Relaxed structures: PtCo3Si4

Biaxial strain was applied to PtCo3Si4 in the (010) plane. Positive strain is tensile. Indices refer to the conventional cell of the ordered crystal (Amm2). The atoms and the rest of the lattice relaxed, so that the only stress is the imposed one.

PtCo3Si4 (Amm2), +0.5% biaxial strain in the (010) plane, spin-polarized, relaxed in PBEsol (VASP):
{"group": "Amm2", "cell": {"a": 3.449, "b": 5.618, "c": 9.738}, "sites": [["Co", "2a", 0, 0, 0.3338], ["Co", "4e", 0.5, 0.2423, 0.1616], ["Pt", "2a", 0, 0, 0.8303], ["Si", "2a", 0, 0, 0.0892], ["Si", "2a", 0, 0, 0.5766], ["Si", "4e", 0.5, 0.2317, 0.4235]]}

PtCo3Si4 (Amm2), +1% biaxial strain in the (010) plane, spin-polarized, relaxed in PBEsol (VASP):
{"group": "Amm2", "cell": {"a": 3.466, "b": 5.581, "c": 9.787}, "sites": [["Co", "2a", 0, 0, 0.3341], ["Co", "4e", 0.5, 0.2433, 0.1611], ["Pt", "2a", 0, 0, 0.8304], ["Si", "2a", 0, 0, 0.0898], ["Si", "2a", 0, 0, 0.5768], ["Si", "4e", 0.5, 0.232, 0.4233]]}

PtCo3Si4 (Amm2), +1.5% biaxial strain in the (010) plane, spin-polarized, relaxed in PBEsol (VASP):
{"group": "Amm2", "cell": {"a": 3.483, "b": 5.549, "c": 9.835}, "sites": [["Co", "2a", 0, 0, 0.3345], ["Co", "4e", 0.5, 0.2442, 0.1606], ["Pt", "2a", 0, 0, 0.8305], ["Si", "2a", 0, 0, 0.0904], ["Si", "2a", 0, 0, 0.5771], ["Si", "4e", 0.5, 0.2323, 0.4232]]}

PtCo3Si4 (Amm2), +1.5% biaxial strain in the (010) plane, other dimensions held, spin-polarized, relaxed in PBEsol (VASP):
{"group": "Amm2", "cell": {"a": 3.483, "b": 5.657, "c": 9.835}, "sites": [["Co", "2a", 0, 0, 0.3346], ["Co", "4e", 0.5, 0.2425, 0.1607], ["Pt", "2a", 0, 0, 0.8309], ["Si", "2a", 0, 0, 0.0899], ["Si", "2a", 0, 0, 0.5772], ["Si", "4e", 0.5, 0.2319, 0.423]]}
